Relaxed structures: Si

The crystal structure of Si was changed from diamond to Immm, β-tin or I4/mmm. The composition was held, and the atoms and the lattice relaxed within each structure's symmetry.

Si (I4/mmm), started as Immm, unstable to distortion according to a learned potential, relaxed in PBE (GPAW):
{"group": "I4/mmm", "cell": {"a": 3.317, "c": 2.65}, "sites": [["Si", "2a", 0, 0, 0]]}
